Relaxed structures: MoC

The outermost plane of C on both faces of a (10-10) film of MoC was replaced by P or As. The film has 16 atoms in its cell. They relaxed, at the in-plane lattice that an earlier step gave it.

A (10-10) film of MoC, about 10 Å thick, relaxed in PBE (GPAW):
16
Lattice="2.9114 0 0 0 5.707 0 0 0 22.2489" pbc="T T F"
C 0 4.28 6.78
Mo 1.456 2.918 7.393
Mo 1.456 5.643 7.393
C 0 1.427 8.129
C 1.456 4.28 9.019
Mo 0 0.016 9.861
Mo 0 2.837 9.861
C 1.456 1.427 10.728
C 0 4.28 11.52
Mo 1.456 2.87 12.388
Mo 1.456 5.691 12.388
C 0 1.427 13.23
C 1.456 4.28 14.12
Mo 0 0.064 14.856
Mo 0 2.789 14.856
C 1.456 1.427 15.469

A (10-10) film of MoC, about 10 Å thick, with P for the outermost C, relaxed in PBE (GPAW):
16
Lattice="2.9114 0 0 0 5.707 0 0 0 21.6888" pbc="T T F"
P 0 4.28 5.721
Mo 1.456 0.009 7.18
Mo 1.456 2.845 7.18
C 0 1.427 7.771
C 1.456 4.28 8.669
Mo 0 0.01 9.59
Mo 0 2.844 9.59
C 1.456 1.427 10.442
C 0 4.28 11.246
Mo 1.456 2.863 12.098
Mo 1.456 5.697 12.098
C 0 1.427 13.02
C 1.456 4.28 13.917
Mo 0 2.862 14.508
Mo 0 5.698 14.508
P 1.456 1.427 15.968

A (10-10) film of MoC, about 10 Å thick, with As for the outermost C, relaxed in PBE (GPAW):
16
Lattice="2.9114 0 0 0 5.707 0 0 0 21.6888" pbc="T T F"
As 0 4.28 5.49
Mo 1.456 0.016 7.191
Mo 1.456 2.837 7.191
C 0 1.427 7.737
C 1.456 4.28 8.664
Mo 0 0.005 9.597
Mo 0 2.848 9.597
C 1.456 1.427 10.439
C 0 4.28 11.25
Mo 1.456 2.859 12.092
Mo 1.456 5.702 12.092
C 0 1.427 13.025
C 1.456 4.28 13.951
Mo 0 2.87 14.498
Mo 0 5.691 14.498
As 1.456 1.427 16.199
